Relaxed structures: MgCd2Zn3O6

In MgCd2Zn3O6, one Cd atom in 6 (site 2 of 2) was replaced by Al, Ag or In. All runs used one cell of 36 atoms, in which the atoms and the lattice relaxed.

Al substituting for Cd (site 2 of 2) in MgCd2Zn3O6 (P3m1), 1 in 6, relaxed in PBE (VASP):
{"group": "P31m", "cell": {"a": 5.857, "c": 16.341}, "sites": [["Al", "1a", 0, 0, 0.6605], ["Cd", "1a", 0, 0, 0.0075], ["Cd", "2b", "1/3", "2/3", 0.6613], ["Cd", "2b", "1/3", "2/3", 0.9954], ["Mg", "1a", 0, 0, 0.3339], ["Mg", "2b", "1/3", "2/3", 0.3402], ["O", "1a", 0, 0, 0.2132], ["O", "1a", 0, 0, 0.5485], ["O", "1a", 0, 0, 0.8675], ["O", "2b", "1/3", "2/3", 0.2188], ["O", "2b", "1/3", "2/3", 0.525], ["O", "2b", "1/3", "2/3", 0.8535], ["O", "3c", 0, 0.6574, 0.0575], ["O", "3c", 0, 0.6728, 0.3728], ["O", "3c", 0, 0.7179, 0.7017], ["Zn", "3c", 0, 0.6619, 0.1786], ["Zn", "3c", 0, 0.6703, 0.4938], ["Zn", "3c", 0, 0.6762, 0.8286]]}

Ag substituting for Cd (site 2 of 2) in MgCd2Zn3O6 (P3m1), 1 in 6, spin-polarized, relaxed in PBE (VASP):
{"group": "P31m", "cell": {"a": 5.835, "c": 16.769}, "sites": [["Ag", "1a", 0, 0, 0.647], ["Cd", "1a", 0, 0, 0.0042], ["Cd", "2b", "1/3", "2/3", 0.0024], ["Cd", "2b", "1/3", "2/3", 0.6577], ["Mg", "1a", 0, 0, 0.3366], ["Mg", "2b", "1/3", "2/3", 0.3338], ["O", "1a", 0, 0, 0.217], ["O", "1a", 0, 0, 0.5134], ["O", "1a", 0, 0, 0.8712], ["O", "2b", "1/3", "2/3", 0.2153], ["O", "2b", "1/3", "2/3", 0.524], ["O", "2b", "1/3", "2/3", 0.869], ["O", "3c", 0, 0.6637, 0.3669], ["O", "3c", 0, 0.6655, 0.0611], ["O", "3c", 0, 0.6722, 0.7154], ["Zn", "3c", 0, 0.6638, 0.4861], ["Zn", "3c", 0, 0.6673, 0.1792], ["Zn", "3c", 0, 0.6696, 0.8326]]}

In substituting for Cd (site 2 of 2) in MgCd2Zn3O6 (P3m1), 1 in 6, relaxed in PBE (VASP):
{"group": "P31m", "cell": {"a": 5.877, "c": 16.668}, "sites": [["Cd", "1a", 0, 0, 0.0042], ["Cd", "2b", "1/3", "2/3", 0.0024], ["Cd", "2b", "1/3", "2/3", 0.6554], ["In", "1a", 0, 0, 0.6596], ["Mg", "1a", 0, 0, 0.3327], ["Mg", "2b", "1/3", "2/3", 0.3348], ["O", "1a", 0, 0, 0.2142], ["O", "1a", 0, 0, 0.5305], ["O", "1a", 0, 0, 0.8676], ["O", "2b", "1/3", "2/3", 0.2159], ["O", "2b", "1/3", "2/3", 0.5214], ["O", "2b", "1/3", "2/3", 0.8658], ["O", "3c", 0, 0.6652, 0.0596], ["O", "3c", 0, 0.6691, 0.3679], ["O", "3c", 0, 0.6783, 0.7122], ["Zn", "3c", 0, 0.6655, 0.4868], ["Zn", "3c", 0, 0.6656, 0.1783], ["Zn", "3c", 0, 0.6674, 0.8345]]}
